Relaxed structures: ZnSiO3

In ZnSiO3, one Zn atom in 8 was replaced by Ag or Au. All runs used one cell of 40 atoms, in which the atoms and the lattice relaxed.

Ag substituting for Zn in ZnSiO3 (R-3), 1 in 8, spin-polarized, relaxed in r2SCAN:
{"group": "R3", "cell": {"a": 9.525, "c": 13.972}, "sites": [["Ag", "3a", 0, 0, 0.8612], ["O", "9b", 0.0026, 0.3144, 0.0742], ["O", "9b", 0.0047, 0.8137, 0.0718], ["O", "9b", 0.0152, 0.8527, 0.7318], ["O", "9b", 0.0241, 0.171, 0.5925], ["O", "9b", 0.026, 0.6698, 0.5949], ["O", "9b", 0.1375, 0.4668, 0.5989], ["O", "9b", 0.1609, 0.0187, 0.2635], ["O", "9b", 0.1712, 0.1465, 0.4051], ["Si", "3a", 0, 0, 0.3397], ["Si", "3a", 0, 0, 0.6551], ["Si", "9b", 0.1664, 0.3334, 0.6728], ["Si", "9b", 0.1668, 0.3351, 0.996], ["Zn", "3a", 0, 0, 0.131], ["Zn", "9b", 0.0018, 0.502, 0.1326], ["Zn", "9b", 0.0021, 0.5017, 0.8701]]}

Ag substituting for Zn in ZnSiO3 (R-3), 1 in 8, spin-polarized, relaxed in PBEsol:
{"group": "R3", "cell": {"a": 9.545, "c": 13.952}, "sites": [["Ag", "3a", 0, 0, 0.8614], ["O", "9b", 0.0029, 0.3144, 0.0745], ["O", "9b", 0.0048, 0.8138, 0.0722], ["O", "9b", 0.015, 0.8527, 0.7322], ["O", "9b", 0.0242, 0.1713, 0.5922], ["O", "9b", 0.0259, 0.6701, 0.5946], ["O", "9b", 0.1379, 0.4671, 0.5983], ["O", "9b", 0.1608, 0.0187, 0.2631], ["O", "9b", 0.1713, 0.1467, 0.4056], ["Si", "3a", 0, 0, 0.3397], ["Si", "3a", 0, 0, 0.6553], ["Si", "9b", 0.1664, 0.3334, 0.6727], ["Si", "9b", 0.1668, 0.3349, 0.9961], ["Zn", "3a", 0, 0, 0.1305], ["Zn", "9b", 0.0017, 0.5018, 0.1323], ["Zn", "9b", 0.0021, 0.5019, 0.8706]]}

Au substituting for Zn in ZnSiO3 (R-3), 1 in 8, spin-polarized, relaxed in r2SCAN:
{"group": "R3", "cell": {"a": 9.532, "c": 14.041}, "sites": [["Au", "3a", 0, 0, 0.8626], ["O", "9b", 0.0021, 0.3145, 0.0744], ["O", "9b", 0.0045, 0.8135, 0.0716], ["O", "9b", 0.0142, 0.8518, 0.7297], ["O", "9b", 0.0244, 0.1712, 0.5916], ["O", "9b", 0.0261, 0.6694, 0.5951], ["O", "9b", 0.1352, 0.4652, 0.5998], ["O", "9b", 0.1607, 0.0185, 0.2642], ["O", "9b", 0.1711, 0.1465, 0.4052], ["Si", "3a", 0, 0, 0.3398], ["Si", "3a", 0, 0, 0.6536], ["Si", "9b", 0.0003, 0.4998, 0.3393], ["Si", "9b", 0.1674, 0.3359, 0.9969], ["Zn", "3a", 0, 0, 0.1306], ["Zn", "9b", 0.0014, 0.5021, 0.1324], ["Zn", "9b", 0.0025, 0.502, 0.8709]]}

Au substituting for Zn in ZnSiO3 (R-3), 1 in 8, spin-polarized, relaxed in PBEsol:
{"group": "R3", "cell": {"a": 9.552, "c": 14.016}, "sites": [["Au", "3a", 0, 0, 0.8627], ["O", "9b", 0.0025, 0.3145, 0.0746], ["O", "9b", 0.0046, 0.8136, 0.072], ["O", "9b", 0.014, 0.8519, 0.7302], ["O", "9b", 0.0245, 0.1716, 0.5913], ["O", "9b", 0.0261, 0.6698, 0.5948], ["O", "9b", 0.1356, 0.4656, 0.5991], ["O", "9b", 0.1606, 0.0186, 0.2637], ["O", "9b", 0.1712, 0.1467, 0.4057], ["Si", "3a", 0, 0, 0.3398], ["Si", "3a", 0, 0, 0.6539], ["Si", "9b", 0.0002, 0.4997, 0.3392], ["Si", "9b", 0.1674, 0.3358, 0.997], ["Zn", "3a", 0, 0, 0.1303], ["Zn", "9b", 0.0012, 0.5018, 0.1322], ["Zn", "9b", 0.0026, 0.5021, 0.8713]]}
